Relaxed structures: MnAu7In2Sb2

One point defect at a time was put into MnAu7In2Sb2: In vacancy; Sb-on-In antisite. The perfect cell has 24 atoms. Its lattice was held, and the atoms relaxed.

MnAu7In2Sb2 (I4/mmm), spin-polarized, not the ground state, relaxed in r2SCAN:
{"group": "I4/mmm", "cell": {"a": 4.015, "c": 33.139}, "sites": [["Au", "2b", 0, 0, 0.5], ["Au", "4e", 0, 0, 0.2944], ["Au", "8g", 0, 0.5, 0.064], ["In", "4e", 0, 0, 0.3758], ["Mn", "2a", 0, 0, 0], ["Sb", "4e", 0, 0, 0.211]]}

MnAu7In2Sb2 (I4/mmm), spin-polarized, not the ground state, relaxed in PBEsol:
{"group": "I4/mmm", "cell": {"a": 3.964, "c": 33.16}, "sites": [["Au", "2b", 0, 0, 0.5], ["Au", "4e", 0, 0, 0.2949], ["Au", "8g", 0, 0.5, 0.0631], ["In", "4e", 0, 0, 0.3759], ["Mn", "2a", 0, 0, 0], ["Sb", "4e", 0, 0, 0.2118]]}

A neutral In vacancy in MnAu7In2Sb2 (I4/mmm), 24-atom cell, spin-polarized, not the ground state, relaxed in r2SCAN:
23
Lattice="4.015 4.015 0 4.015 -4.015 0 2.0075 2.0075 -16.5694" pbc="T T T"
Au 4.015 0 -16.511
Au 4.015 4.015 -16.545
Au 6.026 0 -14.442
Au 4.015 2.011 -14.442
Au 8.03 2.004 -14.442
Au 6.019 4.015 -14.442
In 4.015 0 -12.444
In 4.015 4.015 -12.435
Sb 2.008 2.008 -9.937
Au 4.015 0 -9.744
Au 4.015 4.015 -9.739
Sb 6.023 2.007 -9.44
Au 2.008 2.008 -7.15
Sb 4.015 0 -6.994
Sb 4.015 4.015 -6.992
Au 6.023 2.008 -6.686
In 6.023 2.008 -4
Au 4.045 -2.008 -2.074
Au 2.007 0.03 -2.074
Au 6.023 -0.03 -2.074
Au 3.985 2.008 -2.074
Mn 4.015 0 -0.029
Mn 4.015 4.015 -0.026

A neutral In vacancy in MnAu7In2Sb2 (I4/mmm), 24-atom cell, spin-polarized, not the ground state, relaxed in PBEsol:
23
Lattice="3.9639 3.9639 0 3.9639 -3.9639 0 1.982 1.982 -16.5802" pbc="T T T"
Au 3.964 0 -16.502
Au 3.964 3.964 -16.535
Au 5.949 0.001 -14.458
Au 3.965 1.985 -14.458
Au 7.927 1.979 -14.458
Au 5.943 3.963 -14.458
In 3.964 0 -12.44
In 3.964 3.964 -12.431
Sb 1.982 1.982 -10.137
Au 3.964 0 -9.754
Au 3.964 3.964 -9.749
Sb 5.946 1.982 -9.399
Au 1.982 1.982 -7.331
Sb 3.964 0 -7.022
Sb 3.964 3.964 -7.021
Au 5.946 1.982 -6.641
In 5.946 1.982 -3.972
Au 3.987 -1.982 -2.022
Au 1.982 0.023 -2.022
Au 5.946 -0.023 -2.022
Au 3.94 1.982 -2.022
Mn 0 0 -0.001
Mn 3.964 0 -0.007

A neutral Sb-on-In antisite in MnAu7In2Sb2 (I4/mmm), 24-atom cell, spin-polarized, not the ground state, relaxed in r2SCAN:
24
Lattice="4.015 4.015 0 4.015 -4.015 0 2.0075 2.0075 -16.5694" pbc="T T T"
Mn 2.008 2.008 -16.547
Mn 6.023 2.008 -16.547
Au 6.019 0 -14.459
Au 4.015 2.004 -14.459
Au 8.03 2.011 -14.459
Au 6.026 4.015 -14.459
In 4.015 0 -12.462
In 4.015 4.015 -12.467
Au 4.015 0 -9.762
Au 4.015 4.015 -9.773
Sb 2.007 2.007 -9.568
Sb 6.023 2.008 -9.575
Sb 4.015 0 -7.011
Sb 4.015 4.015 -7.025
Au 2.008 2.008 -6.814
Au 6.023 2.007 -6.823
In 6.023 2.007 -4.139
Sb 2.008 2.008 -4.005
Au 4.004 -2.007 -2.108
Au 2.008 -0.011 -2.108
Au 6.022 0.011 -2.108
Au 4.026 2.007 -2.108
Au 2.008 2.008 -0.004
Au 6.023 2.008 -0.042

A neutral Sb-on-In antisite in MnAu7In2Sb2 (I4/mmm), 24-atom cell, spin-polarized, not the ground state, relaxed in PBEsol:
24
Lattice="3.9639 3.9639 0 3.9639 -3.9639 0 1.982 1.982 -16.5802" pbc="T T T"
Mn 1.982 1.982 -16.567
Mn 5.946 1.982 -16.568
Au 5.943 0 -14.497
Au 3.964 1.979 -14.497
Au 7.928 1.985 -14.497
Au 5.949 3.964 -14.497
In 3.964 0 -12.472
In 3.964 3.964 -12.478
Au 3.964 0 -9.788
Au 3.964 3.964 -9.797
Sb 1.982 1.982 -9.54
Sb 5.946 1.982 -9.549
Sb 3.964 0 -7.038
Sb 3.964 3.964 -7.05
Au 1.982 1.982 -6.787
Au 5.946 1.982 -6.804
In 5.946 1.982 -4.133
Sb 1.982 1.982 -4.01
Au 3.954 -1.982 -2.087
Au 1.982 -0.01 -2.087
Au 5.946 0.01 -2.087
Au 3.973 1.982 -2.087
Au 1.982 1.982 -0.008
Au 5.946 1.982 -0.033
